Relaxed structures: Nb2O5

Shear strain was applied to Nb2O5 between [100] and [010]. The strain is the decrease of the right angle between them, in hundredths of a radian. Only the atoms relaxed in the strained cells.

Nb2O5 (C2/m), +1.12% shear strain between [100] and [010], relaxed in HSE06 (VASP):
{"group": "P-1", "cell": {"a": 5.352, "b": 5.41, "c": 5.534, "alpha": 107.29, "beta": 116.65, "gamma": 103.43}, "sites": [["Nb", "2i", 0.0944, 0.2756, 0.3716], ["O", "1a", 0, 0, 0], ["O", "1b", 0, 0, 0.5], ["O", "1h", 0.5, 0.5, 0.5], ["O", "2i", 0.1887, 0.5895, 0.7774]]}

Nb2O5 (C2/m), +1.12% shear strain between [100] and [010], relaxed in PBEsol (VASP):
{"group": "P-1", "cell": {"a": 5.356, "b": 5.415, "c": 5.521, "alpha": 107.2, "beta": 117.71, "gamma": 102.68}, "sites": [["Nb", "2i", 0.0954, 0.2775, 0.3746], ["O", "1a", 0, 0, 0], ["O", "1b", 0, 0, 0.5], ["O", "1h", 0.5, 0.5, 0.5], ["O", "2i", 0.1955, 0.588, 0.7828]]}

Nb2O5 (C2/m), +1.12% shear strain between [100] and [010], relaxed in r2SCAN (VASP):
{"group": "P-1", "cell": {"a": 5.342, "b": 5.401, "c": 5.418, "alpha": 61.34, "beta": 61.59, "gamma": 78.59}, "sites": [["Nb", "2i", 0.2224, 0.724, 0.8725], ["O", "1a", 0, 0, 0], ["O", "1e", 0.5, 0.5, 0], ["O", "1f", 0.5, 0, 0.5], ["O", "2i", 0.0866, 0.5875, 0.7093]]}

Nb2O5 (C2/m), +2.25% shear strain between [100] and [010], relaxed in HSE06 (VASP):
{"group": "P-1", "cell": {"a": 5.322, "b": 5.44, "c": 5.53, "alpha": 107.48, "beta": 116.44, "gamma": 103.43}, "sites": [["Nb", "2i", 0.0936, 0.2748, 0.3717], ["O", "1a", 0, 0, 0], ["O", "1b", 0, 0, 0.5], ["O", "1h", 0.5, 0.5, 0.5], ["O", "2i", 0.189, 0.5899, 0.7774]]}

Nb2O5 (C2/m), +2.25% shear strain between [100] and [010], relaxed in PBEsol (VASP):
{"group": "P-1", "cell": {"a": 5.326, "b": 5.444, "c": 5.517, "alpha": 107.39, "beta": 117.5, "gamma": 102.68}, "sites": [["Nb", "2i", 0.0946, 0.2767, 0.3746], ["O", "1a", 0, 0, 0], ["O", "1b", 0, 0, 0.5], ["O", "1h", 0.5, 0.5, 0.5], ["O", "2i", 0.1958, 0.5884, 0.7828]]}

Nb2O5 (C2/m), +2.25% shear strain between [100] and [010], relaxed in r2SCAN (VASP):
{"group": "P-1", "cell": {"a": 5.313, "b": 5.418, "c": 5.431, "alpha": 61.21, "beta": 78.58, "gamma": 61.71}, "sites": [["Nb", "2i", 0.2784, 0.6275, 0.7753], ["O", "1b", 0, 0, 0.5], ["O", "1c", 0, 0.5, 0], ["O", "1h", 0.5, 0.5, 0.5], ["O", "2i", 0.4139, 0.7907, 0.912]]}

Nb2O5 (C2/m), +3.38% shear strain between [100] and [010], relaxed in HSE06 (VASP):
{"group": "P-1", "cell": {"a": 5.292, "b": 5.469, "c": 5.526, "alpha": 107.67, "beta": 116.23, "gamma": 103.44}, "sites": [["Nb", "2i", 0.0927, 0.2741, 0.3717], ["O", "1a", 0, 0, 0], ["O", "1b", 0, 0, 0.5], ["O", "1h", 0.5, 0.5, 0.5], ["O", "2i", 0.1894, 0.5903, 0.7775]]}

Nb2O5 (C2/m), +3.38% shear strain between [100] and [010], relaxed in PBEsol (VASP):
{"group": "P-1", "cell": {"a": 5.296, "b": 5.474, "c": 5.513, "alpha": 107.58, "beta": 117.29, "gamma": 102.69}, "sites": [["Nb", "2i", 0.0937, 0.276, 0.3746], ["O", "1a", 0, 0, 0], ["O", "1b", 0, 0, 0.5], ["O", "1h", 0.5, 0.5, 0.5], ["O", "2i", 0.1961, 0.5887, 0.7829]]}

Nb2O5 (C2/m), +3.38% shear strain between [100] and [010], relaxed in r2SCAN (VASP):
{"group": "P-1", "cell": {"a": 5.283, "b": 5.418, "c": 5.461, "alpha": 61.09, "beta": 78.58, "gamma": 61.83}, "sites": [["Nb", "2i", 0.2792, 0.6275, 0.7745], ["O", "1b", 0, 0, 0.5], ["O", "1c", 0, 0.5, 0], ["O", "1h", 0.5, 0.5, 0.5], ["O", "2i", 0.4143, 0.7908, 0.9114]]}
